Cubic CaCu3Os4O12 from first principles

CaCu3Os4O12 was modelled from SrCu3Ru4O12 (Im-3) by replacing Sr by Ca, then replacing Ru by Os.

How was it computed?
We optimised the atoms and lattice with plane-wave PBE in VASP, keeping the symmetry. We then ran SCAN (VASP) and PBEsol (GPAW) on the result. For comparison we relaxed it with the machine-learned potential MACE-MPA-0.

Computing times, on virtual CPUs of a shared server
Method | k-points | One run
PBE (VASP) | 6×6×6 | not given
PBEsol (GPAW) | 6×6×6 | 5.9 min on 8 CPUs
SCAN (VASP) | 6×6×6 | not given
MACE-MPA-0 | n/a | 1.1 s on 1 CPU
One run is the wall time to compute the 20-atom cell from scratch, at fixed geometry with those k-points, plus any analysis of its bands, orbitals and charges, which differs between methods.

The density of states is a broadened average over interpolated bands, and can be 20% or more from the value at the Fermi level itself. PBE often misses the gap of magnetic compounds like this one. Bulk CaCu3Os4O12 was computed with parallel spins. At its relaxed geometry under PBE, one antiparallel start ends within 15 meV per magnetic atom, so the true order is left open.

What does the calculation predict?
Property | Method and value
Formation energy (eV/atom) | PBE gives −0.981, MACE-MPA-0 gives −1.143
Spin moment per atom (μB) | PBE gives 0.17, SCAN gives 0.38, PBEsol gives 0.05
Volume per atom (Å³) | PBE gives 10.71, MACE-MPA-0 gives 10.71
Bulk modulus (GPa) | MACE-MPA-0 gives 218
Density of states within 0.4 eV of E_F (states/eV per atom) | PBE gives 0.75, SCAN gives 0.52, PBEsol gives 0.79

It has no band gap in PBE, and the states at the Fermi level are mainly Os d and O p.

What is known of its stability?
At 0 K, MACE-MPA-0 finds no imaginary vibration at the zone centre.

Where are the atoms?
data_CaCu3Os4O12
_symmetry_space_group_name_H-M 'Im-3'
_symmetry_Int_Tables_number 204
_cell_length_a 7.538
_cell_length_b 7.538
_cell_length_c 7.538
_cell_angle_alpha 90
_cell_angle_beta 90
_cell_angle_gamma 90
loop_
_atom_site_label
_atom_site_fract_x
_atom_site_fract_y
_atom_site_fract_z
O1 0 0.304 0.1754
Cu1 0 0 0.5
Ca1 0 0 0
Os1 0.25 0.25 0.25